Computed properties of SrCdW2O8 (I-4)

This crystal was built from BaWO4 (I41/a) by replacing 50% of the Ba by Sr in an ordered pattern, then replacing Ba by Cd.

HSE06: hybrid DFT (VASP), gave the structure
r2SCAN: meta-GGA DFT (VASP), relaxed for itself
RPA@r2SCAN: random-phase approximation (VASP), at the HSE06 geometry

Computing times, on virtual CPUs of a shared Intel Xeon server
Method | k-points | One run
HSE06 (VASP) | 3×3×3 | 6.3 min on 16 CPUs
r2SCAN (VASP) | 5×5×5 | 4.1 min on 1 CPU
TPSS (VASP) | 5×5×5 | 2.1 min on 2 CPUs
LC-ωPBE (VASP) | 3×3×3 | 6.1 min on 8 CPUs
RPA@r2SCAN (VASP) | n/a | 1.7 h on 16 CPUs
HSE06+BSE (VASP) | 4×4×4 | 8.5 min on 16 CPUs
One run is the wall time to compute the 12-atom cell from scratch, at fixed geometry with those k-points, plus any analysis of its bands, orbitals and charges, which differs between methods. Semilocal runs correct the energies, forces and stresses of HSE06 (VASP) for a coarse k-mesh, and a single run's time leaves them out. The time of a method with +BSE in its name includes its semilocal bands and screening, but not the run whose gap it borrows. The RPA's time for a cell covers about twenty starts of its program, on the primitive cell and several k-meshes, which count as one run.

Spin-orbit coupling is left out of the properties listed below, though the crystal holds W. The RPA's numerical error is about 5 meV per atom in a crystal with a clear gap and 15 in one without, or at times three times that, so it doesn't resolve smaller differences. The HSE06 k-mesh is coarse, which can put its gap about 0.05 eV off.

The crystal is tetragonal (I-4). Its primitive cell in fractional coordinates:
a, b, c = 5.347, 5.347, 6.904 Å; α, β, γ = 112.78°, 112.78°, 90°
O 0.0248 0.423 0.3271
O 0.7386 0.8179 0.1667
O 0.1821 0.5719 0.8333
O 0.577 0.6977 0.6729
O 0.3023 0.9041 0.3271
O 0.4281 0.3488 0.1667
O 0.6512 0.2614 0.8333
O 0.0959 0.9752 0.6729
Sr 0.75 0.25 0.5
Cd 0 0 0
W 0.25 0.75 0.5
W 0.5 0.5 0

At 0 K, the machine-learned potential PET-MAD-S 1.6 finds no imaginary vibration in a supercell of 48 atoms.

Method | Band gap (eV) | Formation energy (eV/atom) | Volume per atom (Å³) | Harmonic-mean electron mass (m_e)
HSE06 | 4.57 | −2.249 | 13.76 | 0.898
r2SCAN | 3.48 | −2.449 | 13.62 | 0.940
RPA@r2SCAN | n/a | −2.364 | n/a | n/a

In HSE06 the gap is indirect; the valence edge is mainly O p. LC-ωPBE typically makes a semiconductor's gap 4.5 eV too wide. The hybrid LC-ωPBE in the program VASP disagrees on the band gap, giving 10.17 eV. Excitons were added by the Bethe-Salpeter equation (HSE06+BSE, in VASP), on PBEsol bands moved rigidly to the gap of HSE06. In tests, such excitons' binding energies lay up to 35% above those of published calculations. The ions are held still. In a polar crystal their screening weakens the real binding, at times severalfold if it is well under 1 eV. The equation's k-mesh and limited bands can put its refractive index 5% off, or 10% near the absorption edge. HSE06's gap is often 1 to 3 eV too narrow in a wide-gap crystal, and about 1 eV in a thin film, which puts the excitons too low by as much, and an index up to 15% too high. In HSE06+BSE, the lowest direct exciton's binding energy is 0.70 eV, the lowest bright exciton's energy is 3.92 eV and the mean refractive index at 589 nm is 2.08. The binding energy counts from the smallest direct gap, and that exciton is bright.